Relaxed structures: Ag2GaAlSe4

One point defect at a time was put into Ag2GaAlSe4: Al vacancy; Ag vacancy (site 2 of 2). The perfect cell has 32 atoms. Its lattice was held, and the atoms relaxed.

A neutral Ag vacancy (site 2 of 2) in Ag2GaAlSe4 (I-4), 32-atom cell, relaxed in PBEsol (GPAW):
{"group": "I-4", "cell": {"a": 8.369, "c": 22.179}, "sites": [["Ag", "2a", 0, 0, 0], ["Ag", "2b", 0, 0, 0.5], ["Ag", "2c", 0, 0.5, 0.25], ["Ag", "8g", 0.236, 0.2525, 0.6298], ["Al", "8g", 0.2456, 0.7518, 0.627], ["Ga", "4e", 0, 0, 0.2534], ["Ga", "4f", 0, 0.5, 0.001], ["Se", "8g", 0.0099, 0.2608, 0.4353], ["Se", "8g", 0.0115, 0.7639, 0.1864], ["Se", "8g", 0.0137, 0.2628, 0.9366], ["Se", "8g", 0.0212, 0.7467, 0.6943]]}
